Relaxed structures: Y6C3Se2S

Hydrostatic pressure was applied to Y6C3Se2S. The atoms and the lattice relaxed at each pressure.

Y6C3Se2S (C2/m), relaxed in r2SCAN+SOC (our DFT code):
{"group": "C2/m", "cell": {"a": 6.504, "b": 11.263, "c": 6.847, "beta": 108.44}, "sites": [["C", "2a", 0, 0, 0], ["C", "4g", 0, 0.334, 0], ["S", "2d", 0, 0.5, 0.5], ["Se", "4h", 0, 0.167, 0.5], ["Y", "4i", 0.2311, 0.5, 0.2071], ["Y", "8j", 0.237, 0.1644, 0.2047]]}

Y6C3Se2S (C2/m), at 1.5 GPa, relaxed in r2SCAN (our DFT code):
{"group": "C2/m", "cell": {"a": 6.474, "b": 11.213, "c": 6.815, "beta": 108.44}, "sites": [["C", "2a", 0, 0, 0], ["C", "4g", 0, 0.334, 0], ["S", "2d", 0, 0.5, 0.5], ["Se", "4h", 0, 0.167, 0.5], ["Y", "4i", 0.2312, 0.5, 0.2075], ["Y", "8j", 0.2372, 0.1644, 0.2051]]}

Y6C3Se2S (C2/m), at 1.5 GPa, relaxed in PBEsol (our DFT code):
{"group": "C2/m", "cell": {"a": 6.397, "b": 11.08, "c": 6.734, "beta": 108.45}, "sites": [["C", "2a", 0, 0, 0], ["C", "4g", 0, 0.3338, 0], ["S", "2d", 0, 0.5, 0.5], ["Se", "4h", 0, 0.1671, 0.5], ["Y", "4i", 0.2316, 0.5, 0.209], ["Y", "8j", 0.2377, 0.1644, 0.2067]]}

Y6C3Se2S (C2/m), at 1.5 GPa, relaxed in vdW-DF3-opt1 (Quantum ESPRESSO):
{"group": "C2/m", "cell": {"a": 6.412, "b": 11.104, "c": 6.751, "beta": 108.44}, "sites": [["C", "2a", 0, 0, 0], ["C", "4g", 0, 0.3337, 0], ["S", "2d", 0, 0.5, 0.5], ["Se", "4h", 0, 0.1671, 0.5], ["Y", "4i", 0.2315, 0.5, 0.2086], ["Y", "8j", 0.2376, 0.1643, 0.2063]]}

Y6C3Se2S (C2/m), at 1.5 GPa, relaxed in r2SCAN+SOC (our DFT code):
{"group": "C2/m", "cell": {"a": 6.474, "b": 11.212, "c": 6.815, "beta": 108.44}, "sites": [["C", "2a", 0, 0, 0], ["C", "4g", 0, 0.334, 0], ["S", "2d", 0, 0.5, 0.5], ["Se", "4h", 0, 0.167, 0.5], ["Y", "4i", 0.2312, 0.5, 0.2075], ["Y", "8j", 0.2371, 0.1644, 0.2051]]}

Y6C3Se2S (C2/m), at 1.5 GPa, relaxed in HSE06 (our DFT code):
{"group": "C2/m", "cell": {"a": 6.454, "b": 11.178, "c": 6.803, "beta": 108.42}, "sites": [["C", "2a", 0, 0, 0], ["C", "4g", 0, 0.334, 0], ["S", "2d", 0, 0.5, 0.5], ["Se", "4h", 0, 0.1671, 0.5], ["Y", "4i", 0.231, 0.5, 0.2068], ["Y", "8j", 0.2369, 0.1644, 0.2044]]}

Y6C3Se2S (C2/m), at 3 GPa, relaxed in r2SCAN (our DFT code):
{"group": "C2/m", "cell": {"a": 6.446, "b": 11.164, "c": 6.785, "beta": 108.45}, "sites": [["C", "2a", 0, 0, 0], ["C", "4g", 0, 0.3339, 0], ["S", "2d", 0, 0.5, 0.5], ["Se", "4h", 0, 0.167, 0.5], ["Y", "4i", 0.2314, 0.5, 0.2078], ["Y", "8j", 0.2373, 0.1644, 0.2054]]}

Y6C3Se2S (C2/m), at 3 GPa, relaxed in PBEsol (our DFT code):
{"group": "C2/m", "cell": {"a": 6.37, "b": 11.032, "c": 6.705, "beta": 108.45}, "sites": [["C", "2a", 0, 0, 0], ["C", "4g", 0, 0.3337, 0], ["S", "2d", 0, 0.5, 0.5], ["Se", "4h", 0, 0.1671, 0.5], ["Y", "4i", 0.2318, 0.5, 0.2093], ["Y", "8j", 0.2379, 0.1644, 0.2071]]}

Y6C3Se2S (C2/m), at 3 GPa, relaxed in vdW-DF3-opt1 (Quantum ESPRESSO):
{"group": "C2/m", "cell": {"a": 6.384, "b": 11.057, "c": 6.722, "beta": 108.44}, "sites": [["C", "2a", 0, 0, 0], ["C", "4g", 0, 0.3337, 0], ["S", "2d", 0, 0.5, 0.5], ["Se", "4h", 0, 0.1671, 0.5], ["Y", "4i", 0.2316, 0.5, 0.2089], ["Y", "8j", 0.2378, 0.1643, 0.2067]]}

Y6C3Se2S (C2/m), at 3 GPa, relaxed in r2SCAN+SOC (our DFT code):
{"group": "C2/m", "cell": {"a": 6.446, "b": 11.163, "c": 6.784, "beta": 108.45}, "sites": [["C", "2a", 0, 0, 0], ["C", "4g", 0, 0.3339, 0], ["S", "2d", 0, 0.5, 0.5], ["Se", "4h", 0, 0.167, 0.5], ["Y", "4i", 0.2314, 0.5, 0.2078], ["Y", "8j", 0.2373, 0.1644, 0.2054]]}

Y6C3Se2S (C2/m), at 3 GPa, relaxed in HSE06 (our DFT code):
{"group": "C2/m", "cell": {"a": 6.426, "b": 11.129, "c": 6.773, "beta": 108.42}, "sites": [["C", "2a", 0, 0, 0], ["C", "4g", 0, 0.3339, 0], ["S", "2d", 0, 0.5, 0.5], ["Se", "4h", 0, 0.1671, 0.5], ["Y", "4i", 0.2311, 0.5, 0.2072], ["Y", "8j", 0.237, 0.1644, 0.2047]]}

Y6C3Se2S (C2/m), at 4.5 GPa, relaxed in r2SCAN (our DFT code):
{"group": "C2/m", "cell": {"a": 6.419, "b": 11.117, "c": 6.756, "beta": 108.45}, "sites": [["C", "2a", 0, 0, 0], ["C", "4g", 0, 0.3338, 0], ["S", "2d", 0, 0.5, 0.5], ["Se", "4h", 0, 0.167, 0.5], ["Y", "4i", 0.2315, 0.5, 0.2081], ["Y", "8j", 0.2374, 0.1644, 0.2058]]}

Y6C3Se2S (C2/m), at 4.5 GPa, relaxed in PBEsol (our DFT code):
{"group": "C2/m", "cell": {"a": 6.344, "b": 10.987, "c": 6.677, "beta": 108.45}, "sites": [["C", "2a", 0, 0, 0], ["C", "4g", 0, 0.3336, 0], ["S", "2d", 0, 0.5, 0.5], ["Se", "4h", 0, 0.1671, 0.5], ["Y", "4i", 0.2319, 0.5, 0.2097], ["Y", "8j", 0.238, 0.1644, 0.2075]]}

Y6C3Se2S (C2/m), at 4.5 GPa, relaxed in vdW-DF3-opt1 (Quantum ESPRESSO):
{"group": "C2/m", "cell": {"a": 6.358, "b": 11.012, "c": 6.694, "beta": 108.44}, "sites": [["C", "2a", 0, 0, 0], ["C", "4g", 0, 0.3336, 0], ["S", "2d", 0, 0.5, 0.5], ["Se", "4h", 0, 0.1671, 0.5], ["Y", "4i", 0.2317, 0.5, 0.2093], ["Y", "8j", 0.2379, 0.1643, 0.207]]}

Y6C3Se2S (C2/m), at 4.5 GPa, relaxed in r2SCAN+SOC (our DFT code):
{"group": "C2/m", "cell": {"a": 6.419, "b": 11.117, "c": 6.756, "beta": 108.45}, "sites": [["C", "2a", 0, 0, 0], ["C", "4g", 0, 0.3338, 0], ["S", "2d", 0, 0.5, 0.5], ["Se", "4h", 0, 0.167, 0.5], ["Y", "4i", 0.2315, 0.5, 0.2081], ["Y", "8j", 0.2374, 0.1644, 0.2057]]}

Y6C3Se2S (C2/m), at 4.5 GPa, relaxed in HSE06 (our DFT code):
{"group": "C2/m", "cell": {"a": 6.4, "b": 11.084, "c": 6.745, "beta": 108.42}, "sites": [["C", "2a", 0, 0, 0], ["C", "4g", 0, 0.3339, 0], ["S", "2d", 0, 0.5, 0.5], ["Se", "4h", 0, 0.1671, 0.5], ["Y", "4i", 0.2312, 0.5, 0.2075], ["Y", "8j", 0.2371, 0.1644, 0.2051]]}
